Relaxed structures from a DFT study of Sr on Al's site in AlN (P63mc)

They can include metastable forms, forms that only their symmetry keeps from distorting, and reference structures, such as a clean host or a free molecule. Many lattices were held, and may come from another functional.

A supercell with the defect (35 Al, 36 N and 1 Sr atoms, charge -1), relaxed in r2SCAN:
72
Lattice="9.3154 0 0 4.6577 8.0673 0 0 0 9.952" pbc="T T T"
Al 4.655 4.485 0.008
Sr 9.313 1.796 0.1
N 3.086 1.789 1.909
N 6.223 1.789 1.909
N 4.655 4.485 1.904
N 7.773 4.474 1.909
N 10.851 4.474 1.909
N 6.205 7.191 1.909
N 9.312 7.174 1.899
N 12.42 7.191 1.909
N 9.312 1.796 2.444
Al 4.655 0.898 2.483
Al 3.097 3.585 2.485
Al 6.213 3.585 2.485
Al 4.655 6.284 2.485
Al 7.761 6.278 2.483
Al 10.864 6.278 2.483
Al 1.581 0.881 2.625
Al 7.728 0.881 2.625
Al 9.312 3.625 2.625
N 4.655 0.896 4.376
N 3.106 3.59 4.38
N 6.204 3.59 4.38
N 4.655 6.274 4.38
N 7.763 6.279 4.376
N 10.862 6.279 4.376
N 1.609 0.865 4.497
N 7.7 0.865 4.497
N 9.312 3.657 4.497
Al 9.312 1.796 4.9
Al 3.132 1.805 5.001
Al 6.178 1.805 5.001
Al 4.655 4.485 4.985
Al 7.737 4.506 5.001
Al 10.887 4.506 5.001
Al 6.214 7.144 5.001
Al 12.411 7.144 5.001
Al 9.312 7.174 4.984
N 3.136 1.819 6.865
N 6.173 1.819 6.865
N 9.312 1.796 6.881
N 4.655 4.485 6.886
N 7.723 4.502 6.865
N 10.902 4.502 6.865
N 6.204 7.133 6.865
N 12.421 7.133 6.865
N 9.312 7.174 6.888
Al 1.586 0.878 7.412
Al 7.724 0.878 7.412
Al 9.312 3.63 7.412
Al 4.655 0.903 7.495
Al 3.104 3.589 7.479
Al 6.206 3.589 7.479
Al 4.655 6.276 7.479
Al 7.756 6.275 7.495
Al 10.868 6.275 7.495
N 1.823 0.742 9.22
N 7.487 0.742 9.22
N 9.312 3.904 9.22
N 4.655 0.899 9.383
N 3.098 3.586 9.384
N 6.211 3.586 9.384
N 4.655 6.282 9.384
N 7.76 6.277 9.383
N 10.865 6.277 9.383
Al 3.131 1.769 9.941
Al 6.178 1.769 9.941
Al 7.769 4.523 9.941
Al 10.856 4.523 9.941
Al 6.245 7.162 9.941
Al 9.312 7.174 9.945
Al 12.38 7.162 9.941

A supercell with the defect (95 Al, 96 N and 1 Sr atoms, charge -1), relaxed in r2SCAN:
192
Lattice="12.4205 0 0 6.2102 10.7565 0 0 0 14.928" pbc="T T T"
Al 6.21 1.802 0.019
Al 4.655 4.48 0.007
Al 7.767 4.48 0.007
Al 6.21 7.175 0.007
Al 9.308 7.167 0.018
Al 15.533 7.166 0.018
Sr 12.419 1.791 0.065
N 3.098 1.787 1.91
N 6.21 1.798 1.919
N 9.321 1.787 1.91
N 4.654 4.48 1.911
N 7.766 4.479 1.911
N 10.876 4.479 1.911
N 13.965 4.479 1.91
N 6.21 7.175 1.911
N 9.31 7.168 1.919
N 12.42 7.168 1.908
N 15.53 7.168 1.919
N 7.764 9.868 1.91
N 10.866 9.861 1.907
N 13.974 9.861 1.907
N 17.076 9.868 1.91
N 12.42 1.792 2.424
Al 4.658 0.897 2.498
Al 7.762 0.897 2.498
Al 3.096 3.58 2.497
Al 6.21 3.588 2.498
Al 9.325 3.58 2.497
Al 4.66 6.274 2.498
Al 7.761 6.274 2.498
Al 10.867 6.274 2.498
Al 13.974 6.275 2.498
Al 6.21 8.975 2.497
Al 9.315 8.963 2.498
Al 12.42 8.964 2.489
Al 15.526 8.963 2.498
Al 1.587 0.877 2.611
Al 10.833 0.876 2.611
Al 12.421 3.626 2.611
N 4.666 0.897 4.399
N 7.755 0.897 4.399
N 3.104 3.585 4.404
N 6.211 3.588 4.396
N 9.318 3.585 4.404
N 4.66 6.274 4.396
N 7.762 6.274 4.396
N 10.864 6.281 4.399
N 13.978 6.282 4.399
N 6.211 8.967 4.404
N 9.319 8.957 4.398
N 12.421 8.964 4.39
N 15.522 8.957 4.398
N 1.616 0.86 4.488
N 10.805 0.86 4.488
N 12.421 3.659 4.489
Al 12.421 1.793 4.866
Al 3.128 1.795 5.02
Al 6.21 1.794 4.984
Al 9.292 1.795 5.02
Al 4.659 4.483 4.983
Al 7.762 4.483 4.983
Al 10.855 4.501 5.02
Al 13.986 4.501 5.02
Al 6.21 7.17 4.983
Al 9.314 7.17 4.984
Al 12.42 7.173 4.982
Al 15.527 7.17 4.984
Al 7.773 9.84 5.02
Al 17.068 9.84 5.02
Al 10.869 9.859 4.982
Al 13.971 9.859 4.982
N 12.42 1.792 6.839
N 3.118 1.798 6.907
N 6.21 1.794 6.881
N 9.302 1.798 6.907
N 4.662 4.485 6.879
N 7.757 4.484 6.879
N 10.856 4.49 6.907
N 13.984 4.49 6.907
N 6.21 7.165 6.878
N 9.313 7.17 6.881
N 12.42 7.173 6.879
N 15.527 7.17 6.881
N 7.764 9.845 6.907
N 17.076 9.845 6.907
N 10.87 9.858 6.879
N 13.97 9.858 6.879
Al 1.54 0.903 7.452
Al 4.664 0.893 7.477
Al 7.756 0.893 7.477
Al 10.88 0.903 7.452
Al 3.115 3.591 7.478
Al 6.21 3.586 7.473
Al 9.306 3.591 7.478
Al 12.421 3.571 7.452
Al 4.659 6.274 7.473
Al 7.762 6.274 7.473
Al 10.868 6.282 7.477
Al 13.973 6.282 7.477
Al 6.21 8.952 7.478
Al 9.322 8.96 7.477
Al 12.42 8.964 7.475
Al 15.519 8.96 7.477
N 1.549 0.899 9.363
N 4.666 0.89 9.364
N 7.755 0.89 9.364
N 10.872 0.899 9.363
N 3.117 3.592 9.359
N 6.211 3.587 9.369
N 9.305 3.592 9.36
N 12.421 3.581 9.363
N 4.659 6.275 9.369
N 7.763 6.275 9.369
N 10.87 6.285 9.364
N 13.972 6.285 9.364
N 6.211 8.951 9.359
N 9.325 8.96 9.364
N 12.421 8.964 9.372
N 15.516 8.96 9.364
Al 3.112 1.797 9.935
Al 9.308 1.797 9.935
Al 10.861 4.486 9.936
Al 13.98 4.486 9.935
Al 7.763 9.852 9.936
Al 17.078 9.852 9.935
Al 6.21 1.793 9.963
Al 12.42 1.793 9.983
Al 4.66 4.483 9.966
Al 7.761 4.483 9.966
Al 6.21 7.169 9.966
Al 9.316 7.171 9.963
Al 12.42 7.172 9.966
Al 15.525 7.171 9.963
Al 10.869 9.86 9.966
Al 13.972 9.86 9.966
N 3.132 1.807 11.813
N 9.287 1.807 11.813
N 10.841 4.497 11.813
N 13.999 4.497 11.813
N 7.763 9.829 11.813
N 17.077 9.828 11.813
N 6.21 1.796 11.852
N 12.42 1.792 11.906
N 4.662 4.484 11.862
N 7.758 4.484 11.862
N 6.21 7.166 11.862
N 9.312 7.169 11.852
N 12.42 7.17 11.862
N 15.528 7.169 11.852
N 10.867 9.86 11.862
N 13.973 9.86 11.862
Al 1.609 0.864 12.408
Al 10.811 0.864 12.407
Al 3.101 3.583 12.435
Al 9.32 3.583 12.435
Al 12.421 3.65 12.408
Al 6.21 8.969 12.435
Al 4.66 0.901 12.451
Al 7.76 0.9 12.451
Al 6.21 3.584 12.451
Al 4.657 6.275 12.451
Al 7.764 6.275 12.451
Al 10.863 6.274 12.451
Al 13.978 6.274 12.451
Al 9.313 8.96 12.451
Al 12.42 8.964 12.456
Al 15.528 8.959 12.451
N 1.864 0.717 14.209
N 10.557 0.717 14.209
N 12.421 3.945 14.209
N 4.717 0.895 14.346
N 7.704 0.895 14.346
N 3.1 3.583 14.347
N 9.322 3.582 14.347
N 10.839 6.326 14.347
N 14.002 6.326 14.346
N 9.346 8.913 14.347
N 15.495 8.913 14.347
N 6.21 8.972 14.347
N 12.42 8.964 14.35
N 6.211 3.592 14.352
N 4.663 6.272 14.352
N 7.758 6.272 14.352
Al 3.166 1.764 14.919
Al 9.254 1.763 14.919
Al 10.863 4.55 14.919
Al 13.978 4.549 14.919
Al 12.42 7.173 14.926
Al 7.819 9.822 14.919
Al 17.021 9.821 14.919
Al 10.87 9.859 14.926
Al 13.971 9.859 14.926

A supercell with the defect (35 Al, 36 N and 1 Sr atoms, charge -1), relaxed in HSE06 with r2SCAN's correction to the forces for the k-mesh:
72
Lattice="9.3133 0 0 4.6567 8.0656 0 0 0 9.9491" pbc="T T T"
Al 4.657 4.481 0.006
Sr 9.314 1.792 0.089
N 3.086 1.783 1.908
N 6.222 1.784 1.908
N 4.654 4.479 1.902
N 7.772 4.469 1.908
N 10.85 4.469 1.908
N 6.204 7.184 1.908
N 9.311 7.167 1.897
N 12.417 7.184 1.908
N 9.311 1.79 2.427
Al 4.656 0.895 2.481
Al 3.099 3.581 2.483
Al 6.214 3.581 2.483
Al 4.656 6.279 2.483
Al 7.762 6.274 2.481
Al 10.864 6.274 2.481
Al 1.581 0.879 2.621
Al 7.731 0.879 2.621
Al 9.313 3.618 2.621
N 4.659 0.895 4.374
N 3.111 3.589 4.378
N 6.208 3.589 4.378
N 4.659 6.271 4.378
N 7.767 6.277 4.374
N 10.865 6.277 4.374
N 1.611 0.866 4.495
N 7.707 0.866 4.495
N 9.316 3.652 4.495
Al 9.313 1.792 4.908
Al 3.134 1.802 4.998
Al 6.18 1.802 4.998
Al 4.657 4.481 4.982
Al 7.739 4.502 4.998
Al 10.888 4.502 4.998
Al 6.216 7.14 4.998
Al 12.411 7.14 4.998
Al 9.314 7.17 4.982
N 3.136 1.813 6.862
N 6.172 1.813 6.862
N 9.311 1.79 6.882
N 4.654 4.479 6.884
N 7.721 4.496 6.862
N 10.9 4.496 6.862
N 6.203 7.126 6.862
N 12.418 7.126 6.862
N 9.311 7.167 6.885
Al 1.59 0.874 7.409
Al 7.723 0.874 7.409
Al 9.313 3.628 7.409
Al 4.656 0.9 7.492
Al 3.106 3.585 7.476
Al 6.207 3.586 7.476
Al 4.656 6.271 7.476
Al 7.758 6.271 7.492
Al 10.869 6.271 7.492
N 1.828 0.741 9.217
N 7.49 0.741 9.217
N 9.316 3.902 9.217
N 4.659 0.899 9.379
N 3.103 3.585 9.381
N 6.215 3.585 9.381
N 4.659 6.28 9.381
N 7.764 6.275 9.379
N 10.868 6.275 9.379
Al 3.134 1.765 9.937
Al 6.18 1.765 9.937
Al 7.771 4.52 9.937
Al 10.856 4.52 9.937
Al 6.248 7.158 9.937
Al 9.314 7.17 9.94
Al 12.379 7.158 9.937

A supercell with the defect (35 Al, 36 N and 1 Sr atoms, charge -1), relaxed in PBEsol with r2SCAN's correction to the forces for the k-mesh:
72
Lattice="9.3391 0 0 4.6695 8.0879 0 0 0 9.9644" pbc="T T T"
Al 4.67 4.494 0.007
Sr 9.339 1.797 0.094
N 3.095 1.789 1.911
N 6.238 1.789 1.911
N 4.667 4.491 1.906
N 7.793 4.481 1.911
N 10.88 4.481 1.911
N 6.221 7.203 1.911
N 9.336 7.187 1.901
N 12.452 7.203 1.911
N 9.336 1.795 2.438
Al 4.669 0.897 2.483
Al 3.108 3.591 2.486
Al 6.231 3.591 2.486
Al 4.669 6.296 2.486
Al 7.783 6.291 2.484
Al 10.894 6.291 2.483
Al 1.589 0.879 2.624
Al 7.749 0.879 2.624
Al 9.339 3.632 2.624
N 4.672 0.897 4.381
N 3.12 3.599 4.385
N 6.225 3.599 4.385
N 4.672 6.289 4.385
N 7.789 6.295 4.381
N 10.895 6.295 4.381
N 1.618 0.867 4.503
N 7.726 0.867 4.503
N 9.342 3.665 4.503
Al 9.339 1.797 4.903
Al 3.144 1.808 5.005
Al 6.196 1.808 5.005
Al 4.67 4.494 4.991
Al 7.759 4.515 5.006
Al 10.92 4.515 5.006
Al 6.233 7.158 5.006
Al 9.339 7.189 4.989
Al 12.446 7.158 5.006
N 3.145 1.819 6.874
N 6.189 1.819 6.874
N 9.336 1.795 6.883
N 4.667 4.491 6.896
N 7.742 4.509 6.874
N 10.931 4.509 6.874
N 6.22 7.145 6.875
N 12.452 7.145 6.874
N 9.336 7.187 6.897
Al 1.591 0.879 7.414
Al 7.748 0.878 7.414
Al 9.339 3.634 7.414
Al 4.669 0.902 7.505
Al 3.115 3.595 7.489
Al 6.224 3.595 7.489
Al 4.669 6.288 7.489
Al 7.779 6.288 7.505
Al 10.898 6.288 7.505
N 1.827 0.747 9.23
N 7.517 0.746 9.23
N 9.342 3.907 9.23
N 4.672 0.901 9.397
N 3.113 3.595 9.397
N 6.232 3.595 9.397
N 4.672 6.297 9.397
N 7.785 6.293 9.396
N 10.899 6.293 9.397
Al 3.14 1.773 9.953
Al 6.199 1.772 9.953
Al 7.791 4.53 9.953
Al 10.888 4.529 9.953
Al 6.262 7.179 9.953
Al 9.339 7.189 9.956
Al 12.417 7.179 9.953
